Relaxed structures: Nb3Au

Biaxial strain was applied to Nb3Au in the (001) plane. Positive strain is tensile. The atoms and the rest of the lattice relaxed, so that the only stress is the imposed one.

Nb3Au (Pm-3n), relaxed in BEEF-vdW (VASP):
{"group": "Pm-3n", "cell": {"a": 5.247}, "sites": [["Au", "2a", 0, 0, 0], ["Nb", "6c", 0, 0.5, 0.25]]}

Nb3Au (Pm-3n), -1.2% biaxial strain in the (001) plane, relaxed in r2SCAN (VASP):
{"group": "P4_2/mmc", "cell": {"a": 5.152, "c": 5.257}, "sites": [["Au", "2c", 0, 0.5, 0], ["Nb", "2e", 0, 0, 0.25], ["Nb", "4k", 0.2482, 0.5, 0.5]]}

Nb3Au (Pm-3n), -1.2% biaxial strain in the (001) plane, relaxed in PBEsol (GPAW):
{"group": "P4_2/mmc", "cell": {"a": 5.113, "c": 5.216}, "sites": [["Au", "2c", 0, 0.5, 0], ["Nb", "2e", 0, 0, 0.25], ["Nb", "4k", 0.2485, 0.5, 0.5]]}

Nb3Au (Pm-3n), -1.2% biaxial strain in the (001) plane, relaxed in BEEF-vdW (VASP):
{"group": "P4_2/mmc", "cell": {"a": 5.184, "c": 5.288}, "sites": [["Au", "2c", 0, 0.5, 0], ["Nb", "2e", 0, 0, 0.25], ["Nb", "4k", 0.2484, 0.5, 0.5]]}

Nb3Au (Pm-3n), -2.4% biaxial strain in the (001) plane, relaxed in r2SCAN (VASP):
{"group": "P4_2/mmc", "cell": {"a": 5.089, "c": 5.302}, "sites": [["Au", "2c", 0, 0.5, 0], ["Nb", "2e", 0, 0, 0.25], ["Nb", "4k", 0.2466, 0.5, 0.5]]}

Nb3Au (Pm-3n), -2.4% biaxial strain in the (001) plane, relaxed in PBEsol (GPAW):
{"group": "P4_2/mmc", "cell": {"a": 5.051, "c": 5.26}, "sites": [["Au", "2c", 0, 0.5, 0], ["Nb", "2e", 0, 0, 0.25], ["Nb", "4k", 0.247, 0.5, 0.5]]}

Nb3Au (Pm-3n), -2.4% biaxial strain in the (001) plane, relaxed in BEEF-vdW (VASP):
{"group": "P4_2/mmc", "cell": {"a": 5.121, "c": 5.331}, "sites": [["Au", "2c", 0, 0.5, 0], ["Nb", "2e", 0, 0, 0.25], ["Nb", "4k", 0.2468, 0.5, 0.5]]}

Nb3Au (Pm-3n), -3.6% biaxial strain in the (001) plane, relaxed in r2SCAN (VASP):
{"group": "P4_2/mmc", "cell": {"a": 5.026, "c": 5.351}, "sites": [["Au", "2c", 0, 0.5, 0], ["Nb", "2e", 0, 0, 0.25], ["Nb", "4k", 0.245, 0.5, 0.5]]}

Nb3Au (Pm-3n), -3.6% biaxial strain in the (001) plane, relaxed in PBEsol (GPAW):
{"group": "P4_2/mmc", "cell": {"a": 4.988, "c": 5.309}, "sites": [["Au", "2c", 0, 0.5, 0], ["Nb", "2e", 0, 0, 0.25], ["Nb", "4k", 0.2455, 0.5, 0.5]]}

Nb3Au (Pm-3n), -3.6% biaxial strain in the (001) plane, relaxed in BEEF-vdW (VASP):
{"group": "P4_2/mmc", "cell": {"a": 5.058, "c": 5.379}, "sites": [["Au", "2c", 0, 0.5, 0], ["Nb", "2e", 0, 0, 0.25], ["Nb", "4k", 0.2453, 0.5, 0.5]]}

Nb3Au (Pm-3n), -3.6% biaxial strain in the (001) plane, other dimensions held, relaxed in r2SCAN (VASP):
{"group": "P4_2/mmc", "cell": {"a": 5.026, "c": 5.214}, "sites": [["Au", "2c", 0, 0.5, 0], ["Nb", "2e", 0, 0, 0.25], ["Nb", "4k", 0.2472, 0.5, 0.5]]}

Nb3Au (Pm-3n), -3.6% biaxial strain in the (001) plane, other dimensions held, relaxed in PBEsol (GPAW):
{"group": "P4_2/mmc", "cell": {"a": 4.988, "c": 5.175}, "sites": [["Au", "2c", 0, 0.5, 0], ["Nb", "2e", 0, 0, 0.25], ["Nb", "4k", 0.2475, 0.5, 0.5]]}

Nb3Au (Pm-3n), -3.6% biaxial strain in the (001) plane, other dimensions held, relaxed in BEEF-vdW (VASP):
{"group": "P4_2/mmc", "cell": {"a": 5.058, "c": 5.247}, "sites": [["Au", "2c", 0, 0.5, 0], ["Nb", "2e", 0, 0, 0.25], ["Nb", "4k", 0.2473, 0.5, 0.5]]}
